Hf2GaC (R3m)

Hf2GaC was derived from Nb2GaC (R3m) by replacing Nb by Hf.

The geometry is from r2SCAN (our DFT code, 500 eV cutoff) under symmetry constraints. Single-point runs followed with RPA@r2SCAN (VASP). Values from the hybrid HSE06 (our DFT code) and PBEsol (our DFT code) follow a separate relaxation.

Computing times, on virtual CPUs of a shared AMD EPYC server
Method | k-points | One run
r2SCAN (our DFT code) | 14×14×14 | 2 min on 1 CPU
PBEsol (our DFT code) | 14×14×14 | 74 s on 1 CPU
r2SCAN+SOC (our DFT code) | 14×14×14 | 2.3 min on 2 CPUs
HSE06 (our DFT code) | 11×11×11 | 52 s on 8 CPUs
RPA@r2SCAN (VASP) | n/a | not given
One run is the wall time to compute the 4-atom cell from scratch, at fixed geometry with those k-points, plus any analysis of its bands, orbitals and charges, which differs between methods. The RPA's time for a cell covers about twenty starts of its program, on the primitive cell and several k-meshes, which count as one run.

The formation energy's elemental references include diamond-cubic C. The RPA's numerical error is about 5 meV per atom in a crystal with a clear gap and 15 in one without, or at times three times that, so it doesn't resolve smaller differences. HSE06 tends to make a metal's bands too wide and its moments too large, so a GGA is often nearer to measurement. The density of states is a broadened average over interpolated bands, and can be 20% or more from the value at the Fermi level itself.

Property | Method and value
Formation energy (eV/atom) | r2SCAN gives −0.836, HSE06 gives −0.827, PBEsol gives −0.782, RPA@r2SCAN gives −0.774
Volume per atom (Å³) | r2SCAN gives 16.26, HSE06 gives 16.37, PBEsol gives 15.95
Bulk modulus (GPa) | r2SCAN gives 146, HSE06 gives 145, PBEsol gives 146
Density of states at E_F (states/eV per atom) | r2SCAN gives 0.24, HSE06 gives 0.19, PBEsol gives 0.27
Shear modulus (GPa) | r2SCAN gives 105, HSE06 gives 108, PBEsol gives 103
Debye temperature from elasticity (K) | r2SCAN gives 398, HSE06 gives 403, PBEsol gives 393

It has no band gap in r2SCAN, and the states at the Fermi level are mainly Hf d. It has none in HSE06 either.

At 0 K, PBEsol finds no imaginary vibration at the zone centre.

{"space_group": "R3m (No. 160, hexagonal axes)", "abc_angstrom": [3.266, 3.266, 21.124], "angles": [90, 90, 120], "sites": [["C", "3a", 0, 0, 0.3917], ["Ga", "3a", 0, 0, 0.5599], ["Hf", "3a", 0, 0, 0.001], ["Hf", "3a", 0, 0, 0.7859]]}